Crystal record: InGaAl2O6 (Cm)

The starting structure is that of Ga2O3 (C2/m), with 1/2 of the Ga replaced by Al and 1/4 of the Ga replaced by In in one ordered arrangement.

Structure relaxed by PBEsol in the program VASP. Relaxed separately: the machine-learned potential MACE-MPA-0.

Computing times, on virtual CPUs of a shared server
Method | k-points | One run
PBEsol (VASP) | 8×8×4 | 2.8 min on 2 CPUs
TPSS (VASP) | 8×8×4 | 12 min on 2 CPUs
MACE-MPA-0 | n/a | under 1 s on 1 CPU
One run is the wall time to compute the 10-atom cell from scratch, at fixed geometry with those k-points, plus any analysis of its bands, orbitals and charges, which differs between methods.

In PBEsol, the valence edge lies off the points of symmetry and was only roughly located, which at times puts the hole mass 10% or more off.

The crystal is monoclinic (Cm). Its primitive cell in POSCAR format:
InGaAl2O6
1.0
6.2219 -1.5431 0.0705
6.2219 1.5431 0.0705
-1.3379 0 5.6879
O Al Ga In
6 2 1 1
Direct
0.4892 0.4892 0.2587
0.522 0.522 0.7549
0.1654 0.1654 0.5577
0.8239 0.8239 0.4106
0.8384 0.8384 0.9193
0.1536 0.1536 0.1035
0.0948 0.0948 0.7974
0.9145 0.9145 0.2091
0.6526 0.6526 0.3074
0.3456 0.3456 0.6813

Al has 4 O at 1.75 to 1.81 Å; In has 6 O at 2.09 to 2.20 Å; Ga has 6 O at 1.95 to 2.11 Å.

At 0 K, MACE-MPA-0 finds no imaginary vibration in a supercell of 80 atoms.

Band gap (eV): PBEsol gives 2.79
Formation energy (eV/atom): PBEsol gives −2.414, MACE-MPA-0 gives −2.475
Volume per atom (Å³): PBEsol gives 10.95, MACE-MPA-0 gives 11.28
Bulk modulus (GPa): MACE-MPA-0 gives 152
Harmonic-mean electron mass (m_e): PBEsol gives 0.295
Harmonic-mean hole mass (m_e): PBEsol gives 2.96

In PBEsol the gap is indirect; the valence edge is mainly O p.